Relaxed structures: ScWN3

Films of ScWN3 with (010) faces were cut to different thicknesses. Each has the bulk's composition, and bare surfaces. Indices refer to the conventional cell of the ordered crystal (P21/m). The in-plane lattice was held at the bulk's, and all atoms relaxed.

ScWN3 (P21/m), relaxed in r2SCAN (VASP):
{"group": "P2_1/m", "cell": {"a": 5.333, "b": 3.476, "c": 7.921, "beta": 107.88}, "sites": [["N", "2e", 0.2067, 0.75, 0.6058], ["N", "2e", 0.2161, 0.25, 0.2407], ["N", "2e", 0.3708, 0.25, 0.8874], ["Sc", "2e", 0.0287, 0.75, 0.3273], ["W", "2e", 0.4827, 0.75, 0.8167]]}

The (010) surface of ScWN3 (P21/m), 3.5 Å film, relaxed in HSE06 (VASP):
10
Lattice="7.903 -0.0269 0 -1.6436 5.0583 0 0 0 14.7266" pbc="T T F"
N 6.521 1.901 6.295
N 1.699 3.949 6.575
Sc 3.59 5.033 6.578
W 0.492 2.511 6.828
N 1.396 1.047 7.088
N 4.864 3.984 7.639
W 5.767 2.52 7.898
Sc 2.67 -0.001 8.149
N 4.56 1.082 8.151
N -0.262 3.13 8.431

The (010) surface of ScWN3 (P21/m), 3.5 Å film, relaxed in PBEsol (VASP):
10
Lattice="7.8932 -0.0003 0 -1.6245 5.0469 0 0 0 14.7266" pbc="T T F"
N 6.52 1.922 6.292
Sc 5.224 0.001 6.573
N 1.728 3.943 6.592
W 0.499 2.506 6.821
N 1.405 1.017 7.062
N 4.864 4.029 7.664
W 5.769 2.541 7.906
N 4.541 1.104 8.135
Sc 1.044 5.045 8.154
N -0.251 3.125 8.435

The (010) surface of ScWN3 (P21/m), 3.5 Å film, relaxed in r2SCAN (VASP):
10
Lattice="7.921 -0.0059 0 -1.6338 5.076 0 0 0 14.7266" pbc="T T F"
N 6.543 1.941 6.284
N 1.728 3.952 6.587
Sc 3.612 5.068 6.572
W 0.504 2.514 6.83
N 1.399 1.025 7.068
N 4.888 4.045 7.658
W 5.784 2.556 7.896
N 4.559 1.118 8.14
Sc 2.675 0.002 8.155
N -0.256 3.129 8.443

The (010) surface of ScWN3 (P21/m), 5.2 Å film, relaxed in HSE06 (VASP):
15
Lattice="7.903 -0.0269 0 -1.6436 5.0583 0 0 0 16.4532" pbc="T T F"
N 1.778 3.999 6.339
N 6.434 1.895 6.435
W 0.518 2.588 6.494
Sc 3.683 4.915 6.669
N 1.427 1.176 6.823
Sc 2.608 0.066 8.227
N 4.585 0.912 8.227
W 5.833 2.412 8.227
N -0.041 3.192 8.227
N 4.732 3.863 8.227
N 1.427 1.176 9.63
Sc 3.683 4.915 9.784
N 6.434 1.895 10.018
W 0.518 2.588 9.959
N 1.778 3.999 10.114

The (010) surface of ScWN3 (P21/m), 5.2 Å film, relaxed in PBEsol (VASP):
15
Lattice="7.8932 -0.0003 0 -1.6245 5.0469 0 0 0 16.4532" pbc="T T F"
N 6.435 1.914 6.425
N 1.795 4.009 6.361
W 0.515 2.59 6.49
Sc 3.693 4.925 6.675
N 1.435 1.171 6.852
Sc 2.623 0.053 8.227
N 4.574 0.937 8.227
W 5.836 2.426 8.227
N -0.029 3.179 8.227
N 4.723 3.887 8.227
N 1.435 1.171 9.601
Sc 3.693 4.925 9.779
N 6.435 1.914 10.028
W 0.515 2.59 9.963
N 1.795 4.009 10.093

The (010) surface of ScWN3 (P21/m), 5.2 Å film, relaxed in r2SCAN (VASP):
15
Lattice="7.921 -0.0059 0 -1.6338 5.076 0 0 0 16.4532" pbc="T T F"
N 1.801 4.014 6.34
N 6.456 1.931 6.423
W 0.525 2.599 6.49
Sc 3.701 4.948 6.662
N 1.435 1.17 6.817
Sc 2.614 0.07 8.227
N 4.589 0.943 8.227
W 5.848 2.441 8.227
N -0.03 3.203 8.227
N 4.747 3.906 8.227
N 1.435 1.17 9.636
Sc 3.701 4.948 9.792
N 6.456 1.931 10.031
W 0.525 2.599 9.964
N 1.801 4.014 10.113

The (010) surface of ScWN3 (P21/m), 6.9 Å film, relaxed in HSE06 (VASP):
20
Lattice="7.903 -0.0269 0 -1.6436 5.0583 0 0 0 18.1798" pbc="T T F"
N 6.379 2.03 6.36
N 1.626 4.089 6.388
Sc 3.496 4.991 6.602
W 0.423 2.693 6.7
N 1.345 1.264 6.996
W 5.667 2.479 8.038
N 4.638 3.959 7.977
N 4.454 1.039 8.147
Sc 2.491 0.179 8.313
N -0.199 3.3 8.382
N 6.458 1.731 9.798
Sc 3.768 4.852 9.867
N 1.805 3.992 10.032
W 0.592 2.552 10.142
N 1.622 1.072 10.202
N 4.914 3.767 11.184
W 5.837 2.339 11.479
Sc 2.763 0.041 11.578
N 4.633 0.942 11.791
N -0.12 3.002 11.82

The (010) surface of ScWN3 (P21/m), 6.9 Å film, relaxed in PBEsol (VASP):
20
Lattice="7.8932 -0.0003 0 -1.6245 5.0469 0 0 0 18.1798" pbc="T T F"
N 6.377 2.059 6.366
N 1.629 4.115 6.421
Sc 3.489 5.027 6.605
W 0.412 2.711 6.724
N 1.356 1.277 7.034
W 5.656 2.51 8.049
N 4.62 4.005 7.968
N 4.427 1.078 8.156
Sc 2.49 0.189 8.334
N -0.213 3.325 8.404
N 6.482 1.722 9.776
Sc 3.779 4.857 9.846
N 1.842 3.968 10.024
W 0.613 2.537 10.131
N 1.648 1.041 10.212
N 4.913 3.77 11.145
W 5.856 2.335 11.455
Sc 2.78 0.02 11.574
N 4.64 0.931 11.759
N -0.108 2.987 11.814

The (010) surface of ScWN3 (P21/m), 6.9 Å film, relaxed in r2SCAN (VASP):
20
Lattice="7.921 -0.0059 0 -1.6338 5.076 0 0 0 18.1798" pbc="T T F"
N 6.403 2.066 6.348
N 1.648 4.102 6.388
Sc 3.512 5.025 6.589
W 0.43 2.704 6.703
N 1.35 1.256 6.993
W 5.678 2.508 8.033
N 4.65 4.004 7.977
N 4.452 1.07 8.139
Sc 2.495 0.186 8.315
N -0.191 3.32 8.388
N 6.479 1.75 9.792
Sc 3.792 4.884 9.865
N 1.835 4 10.041
W 0.609 2.562 10.147
N 1.637 1.066 10.203
N 4.937 3.815 11.187
W 5.857 2.366 11.476
Sc 2.775 0.045 11.591
N 4.639 0.968 11.792
N -0.116 3.005 11.832
